Relaxed structures: Mg5ZnO6

Biaxial strain was applied to Mg5ZnO6 in the (001) plane. Positive strain is tensile. Indices refer to the conventional cell of the ordered crystal (C2/m). On the cubic axes of the simpler crystal in which Mg and Zn aren't told apart, (001) is of the type {331}. The atoms and the rest of the lattice relaxed, so that the only stress is the imposed one.

Mg5ZnO6 (C2/m), -3% biaxial strain in the (001) plane, relaxed in PBE (VASP):
{"group": "C2/m", "cell": {"a": 12.736, "b": 2.926, "c": 6.113, "beta": 102.92}, "sites": [["Mg", "2c", 0, 0, 0.5], ["Mg", "4i", 0.1654, 0.5, 0.8329], ["Mg", "4i", 0.1667, 0.5, 0.3337], ["O", "4i", 0.0004, 0.5, 0.2584], ["O", "4i", 0.1669, 0, 0.5838], ["O", "4i", 0.1684, 0, 0.0843], ["Zn", "2a", 0, 0, 0]]}

Mg5ZnO6 (C2/m), -3% biaxial strain in the (001) plane, other dimensions held, relaxed in PBE (VASP):
{"group": "C2/m", "cell": {"a": 12.736, "b": 2.926, "c": 6.018, "beta": 102.87}, "sites": [["Mg", "2c", 0, 0, 0.5], ["Mg", "4i", 0.1655, 0.5, 0.8331], ["Mg", "4i", 0.1668, 0.5, 0.3336], ["O", "4i", 0.0003, 0.5, 0.2579], ["O", "4i", 0.1667, 0, 0.5836], ["O", "4i", 0.1686, 0, 0.0845], ["Zn", "2a", 0, 0, 0]]}
